Trigonal AuBiSeTe from first principles

This crystal was modelled from CuBiSeTe (R3m; itself made from HgTe by substitution) by replacing Cu by Au.

Method
The geometry is from PBEsol (GPAW, 550 eV cutoff) under symmetry constraints.

Computing times, on virtual CPUs of a shared server
Method | k-points | One run
PBEsol (GPAW) | 9×9×9 | 2.5 min on 4 CPUs
SCAN (VASP) | 9×9×9 | not given
One run is the wall time to compute the 4-atom cell from scratch, at fixed geometry with those k-points, plus any analysis of its bands, orbitals and charges, which differs between methods.

A machine-learned potential finds that this structure, once disturbed, distorts and gains at least 32 meV per atom. The density of states is a broadened average over interpolated bands, and can be 20% or more from the value at the Fermi level itself. The orbitals' densities at the program's own Fermi level add up to more than the PBEsol density of states. Two such values in three are over 10% too low, and some by half.

Structure
data_AuBiSeTe
_symmetry_space_group_name_H-M 'R3m'
_symmetry_Int_Tables_number 160
_cell_length_a 4.756
_cell_length_b 4.756
_cell_length_c 19.183
_cell_angle_alpha 90
_cell_angle_beta 90
_cell_angle_gamma 120
loop_
_atom_site_label
_atom_site_fract_x
_atom_site_fract_y
_atom_site_fract_z
Au1 0 0 0.0149
Se1 0 0 0.8663
Te1 0 0 0.3597
Bi1 0 0 0.5091

Properties
Formation energy (eV/atom): PBEsol gives −0.026
Volume per atom (Å³): PBEsol gives 31.32
Density of states at E_F (states/eV per atom): PBEsol gives 0.04

It has no band gap in PBEsol. The machine-learned potential MACE-MPA-0 has no result, as it relaxes the crystal to another structure.